Relaxed structures: InGa5BAs7

In InGa5BAs7, every As atom was replaced by N, P or Sb. Each began in the structure of InGa5BAs7, and the atoms and the lattice relaxed within its symmetry.

InGa5BAs7 (R3m), relaxed in SG4 (VASP):
{"group": "R3m", "cell": {"a": 3.952, "c": 68.375}, "sites": [["As", "3a", 0, 0, 0.035], ["As", "3a", 0, 0, 0.1763], ["As", "3a", 0, 0, 0.3203], ["As", "3a", 0, 0, 0.4708], ["As", "3a", 0, 0, 0.6056], ["As", "3a", 0, 0, 0.7493], ["As", "3a", 0, 0, 0.891], ["B", "3a", 0, 0, 0.1462], ["Ga", "3a", 0, 0, 0.2846], ["Ga", "3a", 0, 0, 0.5699], ["Ga", "3a", 0, 0, 0.7139], ["Ga", "3a", 0, 0, 0.8553], ["Ga", "3a", 0, 0, 0.9992], ["In", "3a", 0, 0, 0.4325]]}

InGa5BAs7 (R3m), relaxed in r2SCAN+rVV10+SOC (our DFT code):
{"group": "R3m", "cell": {"a": 3.955, "c": 68.29}, "sites": [["As", "3a", 0, 0, 0.1089], ["As", "3a", 0, 0, 0.2508], ["As", "3a", 0, 0, 0.3943], ["As", "3a", 0, 0, 0.5294], ["As", "3a", 0, 0, 0.6797], ["As", "3a", 0, 0, 0.8234], ["As", "3a", 0, 0, 0.9651], ["B", "3a", 0, 0, 0.8537], ["Ga", "3a", 0, 0, 0.0008], ["Ga", "3a", 0, 0, 0.1445], ["Ga", "3a", 0, 0, 0.2862], ["Ga", "3a", 0, 0, 0.43], ["Ga", "3a", 0, 0, 0.7154], ["In", "3a", 0, 0, 0.5678]]}

InGa5BAs7 (R3m), relaxed in HSE12s (our DFT code):
{"group": "R3m", "cell": {"a": 3.971, "c": 68.564}, "sites": [["As", "3a", 0, 0, 0.0351], ["As", "3a", 0, 0, 0.1764], ["As", "3a", 0, 0, 0.3204], ["As", "3a", 0, 0, 0.4704], ["As", "3a", 0, 0, 0.6057], ["As", "3a", 0, 0, 0.7494], ["As", "3a", 0, 0, 0.8911], ["B", "3a", 0, 0, 0.1464], ["Ga", "3a", 0, 0, 0.2847], ["Ga", "3a", 0, 0, 0.57], ["Ga", "3a", 0, 0, 0.7139], ["Ga", "3a", 0, 0, 0.8554], ["Ga", "3a", 0, 0, 0.9993], ["In", "3a", 0, 0, 0.4319]]}

InGa5BAs7 (R3m), relaxed in LDA (CP2K):
{"group": "R3m", "cell": {"a": 3.934, "c": 67.926}, "sites": [["As", "3a", 0, 0, 0.035], ["As", "3a", 0, 0, 0.1763], ["As", "3a", 0, 0, 0.3203], ["As", "3a", 0, 0, 0.4707], ["As", "3a", 0, 0, 0.6057], ["As", "3a", 0, 0, 0.7494], ["As", "3a", 0, 0, 0.891], ["B", "3a", 0, 0, 0.1462], ["Ga", "3a", 0, 0, 0.2846], ["Ga", "3a", 0, 0, 0.5699], ["Ga", "3a", 0, 0, 0.7139], ["Ga", "3a", 0, 0, 0.8553], ["Ga", "3a", 0, 0, 0.9992], ["In", "3a", 0, 0, 0.4324]]}

InGa5BN7 (R3m), unstable to distortion according to a learned potential, relaxed in HSE06 (our DFT code):
{"group": "R3m", "cell": {"a": 3.154, "c": 54.346}, "sites": [["B", "3a", 0, 0, 0.8515], ["Ga", "3a", 0, 0, 0.001], ["Ga", "3a", 0, 0, 0.1451], ["Ga", "3a", 0, 0, 0.2863], ["Ga", "3a", 0, 0, 0.4304], ["Ga", "3a", 0, 0, 0.7157], ["In", "3a", 0, 0, 0.567], ["N", "3a", 0, 0, 0.1096], ["N", "3a", 0, 0, 0.2513], ["N", "3a", 0, 0, 0.3949], ["N", "3a", 0, 0, 0.5273], ["N", "3a", 0, 0, 0.6803], ["N", "3a", 0, 0, 0.824], ["N", "3a", 0, 0, 0.9656]]}

InGa5BN7 (R3m), unstable to distortion according to a learned potential, relaxed in HSE12s (our DFT code):
{"group": "R3m", "cell": {"a": 3.143, "c": 54.135}, "sites": [["B", "3a", 0, 0, 0.1485], ["Ga", "3a", 0, 0, 0.2843], ["Ga", "3a", 0, 0, 0.5696], ["Ga", "3a", 0, 0, 0.7137], ["Ga", "3a", 0, 0, 0.8549], ["Ga", "3a", 0, 0, 0.999], ["In", "3a", 0, 0, 0.433], ["N", "3a", 0, 0, 0.0344], ["N", "3a", 0, 0, 0.176], ["N", "3a", 0, 0, 0.3197], ["N", "3a", 0, 0, 0.4726], ["N", "3a", 0, 0, 0.6051], ["N", "3a", 0, 0, 0.7487], ["N", "3a", 0, 0, 0.8904]]}

InGa5BP7 (R3m), relaxed in HSE06 (our DFT code):
{"group": "R3m", "cell": {"a": 3.819, "c": 66.04}, "sites": [["B", "3a", 0, 0, 0.1466], ["Ga", "3a", 0, 0, 0.2846], ["Ga", "3a", 0, 0, 0.5699], ["Ga", "3a", 0, 0, 0.7139], ["Ga", "3a", 0, 0, 0.8552], ["Ga", "3a", 0, 0, 0.9993], ["In", "3a", 0, 0, 0.4323], ["P", "3a", 0, 0, 0.035], ["P", "3a", 0, 0, 0.1762], ["P", "3a", 0, 0, 0.3203], ["P", "3a", 0, 0, 0.4708], ["P", "3a", 0, 0, 0.6056], ["P", "3a", 0, 0, 0.7494], ["P", "3a", 0, 0, 0.8909]]}

InGa5BP7 (R3m), relaxed in HSE12s (our DFT code):
{"group": "R3m", "cell": {"a": 3.816, "c": 65.974}, "sites": [["B", "3a", 0, 0, 0.8534], ["Ga", "3a", 0, 0, 0.0007], ["Ga", "3a", 0, 0, 0.1448], ["Ga", "3a", 0, 0, 0.2861], ["Ga", "3a", 0, 0, 0.4301], ["Ga", "3a", 0, 0, 0.7154], ["In", "3a", 0, 0, 0.5677], ["P", "3a", 0, 0, 0.1091], ["P", "3a", 0, 0, 0.2506], ["P", "3a", 0, 0, 0.3944], ["P", "3a", 0, 0, 0.5292], ["P", "3a", 0, 0, 0.6797], ["P", "3a", 0, 0, 0.8238], ["P", "3a", 0, 0, 0.965]]}

InGa5BSb7 (R3m), relaxed in SG4 (VASP):
{"group": "R3m", "cell": {"a": 4.262, "c": 73.829}, "sites": [["B", "3a", 0, 0, 0.1456], ["Ga", "3a", 0, 0, 0.2846], ["Ga", "3a", 0, 0, 0.57], ["Ga", "3a", 0, 0, 0.714], ["Ga", "3a", 0, 0, 0.8554], ["Ga", "3a", 0, 0, 0.9993], ["In", "3a", 0, 0, 0.4324], ["Sb", "3a", 0, 0, 0.0351], ["Sb", "3a", 0, 0, 0.1764], ["Sb", "3a", 0, 0, 0.3204], ["Sb", "3a", 0, 0, 0.4704], ["Sb", "3a", 0, 0, 0.6057], ["Sb", "3a", 0, 0, 0.7496], ["Sb", "3a", 0, 0, 0.891]]}

InGa5BSb7 (R3m), relaxed in r2SCAN+rVV10+SOC (our DFT code):
{"group": "R3m", "cell": {"a": 4.273, "c": 73.82}, "sites": [["B", "3a", 0, 0, 0.8542], ["Ga", "3a", 0, 0, 0.0007], ["Ga", "3a", 0, 0, 0.1445], ["Ga", "3a", 0, 0, 0.2861], ["Ga", "3a", 0, 0, 0.4299], ["Ga", "3a", 0, 0, 0.7153], ["In", "3a", 0, 0, 0.5679], ["Sb", "3a", 0, 0, 0.1088], ["Sb", "3a", 0, 0, 0.2505], ["Sb", "3a", 0, 0, 0.3942], ["Sb", "3a", 0, 0, 0.5299], ["Sb", "3a", 0, 0, 0.6796], ["Sb", "3a", 0, 0, 0.8234], ["Sb", "3a", 0, 0, 0.9649]]}

InGa5BSb7 (R3m), relaxed in HSE06 (our DFT code):
{"group": "R3m", "cell": {"a": 4.292, "c": 74.162}, "sites": [["B", "3a", 0, 0, 0.8542], ["Ga", "3a", 0, 0, 0.0006], ["Ga", "3a", 0, 0, 0.1447], ["Ga", "3a", 0, 0, 0.2859], ["Ga", "3a", 0, 0, 0.43], ["Ga", "3a", 0, 0, 0.7153], ["In", "3a", 0, 0, 0.5679], ["Sb", "3a", 0, 0, 0.1089], ["Sb", "3a", 0, 0, 0.2503], ["Sb", "3a", 0, 0, 0.3942], ["Sb", "3a", 0, 0, 0.5299], ["Sb", "3a", 0, 0, 0.6795], ["Sb", "3a", 0, 0, 0.8236], ["Sb", "3a", 0, 0, 0.9648]]}

InGa5BSb7 (R3m), relaxed in HSE12s (our DFT code):
{"group": "R3m", "cell": {"a": 4.291, "c": 74.106}, "sites": [["B", "3a", 0, 0, 0.1457], ["Ga", "3a", 0, 0, 0.2847], ["Ga", "3a", 0, 0, 0.57], ["Ga", "3a", 0, 0, 0.7141], ["Ga", "3a", 0, 0, 0.8553], ["Ga", "3a", 0, 0, 0.9994], ["In", "3a", 0, 0, 0.4321], ["Sb", "3a", 0, 0, 0.0352], ["Sb", "3a", 0, 0, 0.1764], ["Sb", "3a", 0, 0, 0.3205], ["Sb", "3a", 0, 0, 0.4701], ["Sb", "3a", 0, 0, 0.6058], ["Sb", "3a", 0, 0, 0.7497], ["Sb", "3a", 0, 0, 0.8911]]}

InGa5BSb7 (R3m), relaxed in LDA (CP2K):
{"group": "R3m", "cell": {"a": 4.239, "c": 73.177}, "sites": [["B", "3a", 0, 0, 0.8543], ["Ga", "3a", 0, 0, 0.0007], ["Ga", "3a", 0, 0, 0.1446], ["Ga", "3a", 0, 0, 0.286], ["Ga", "3a", 0, 0, 0.43], ["Ga", "3a", 0, 0, 0.7153], ["In", "3a", 0, 0, 0.5679], ["Sb", "3a", 0, 0, 0.1089], ["Sb", "3a", 0, 0, 0.2504], ["Sb", "3a", 0, 0, 0.3942], ["Sb", "3a", 0, 0, 0.5298], ["Sb", "3a", 0, 0, 0.6796], ["Sb", "3a", 0, 0, 0.8235], ["Sb", "3a", 0, 0, 0.9649]]}

InGa5BP7 (R3m), held on the lattice of InGa5BAs7, relaxed in HSE06 (our DFT code):
{"group": "R3m", "cell": {"a": 3.975, "c": 68.641}, "sites": [["B", "3a", 0, 0, 0.1471], ["Ga", "3a", 0, 0, 0.2845], ["Ga", "3a", 0, 0, 0.5698], ["Ga", "3a", 0, 0, 0.714], ["Ga", "3a", 0, 0, 0.855], ["Ga", "3a", 0, 0, 0.9993], ["In", "3a", 0, 0, 0.4318], ["P", "3a", 0, 0, 0.0351], ["P", "3a", 0, 0, 0.1761], ["P", "3a", 0, 0, 0.3204], ["P", "3a", 0, 0, 0.4707], ["P", "3a", 0, 0, 0.6056], ["P", "3a", 0, 0, 0.7497], ["P", "3a", 0, 0, 0.8908]]}

InGa5BP7 (R3m), held on the lattice of InGa5BAs7, relaxed in HSE12s (our DFT code):
{"group": "R3m", "cell": {"a": 3.971, "c": 68.564}, "sites": [["B", "3a", 0, 0, 0.1471], ["Ga", "3a", 0, 0, 0.2845], ["Ga", "3a", 0, 0, 0.5698], ["Ga", "3a", 0, 0, 0.714], ["Ga", "3a", 0, 0, 0.855], ["Ga", "3a", 0, 0, 0.9993], ["In", "3a", 0, 0, 0.4318], ["P", "3a", 0, 0, 0.0351], ["P", "3a", 0, 0, 0.1761], ["P", "3a", 0, 0, 0.3204], ["P", "3a", 0, 0, 0.4707], ["P", "3a", 0, 0, 0.6056], ["P", "3a", 0, 0, 0.7497], ["P", "3a", 0, 0, 0.8908]]}
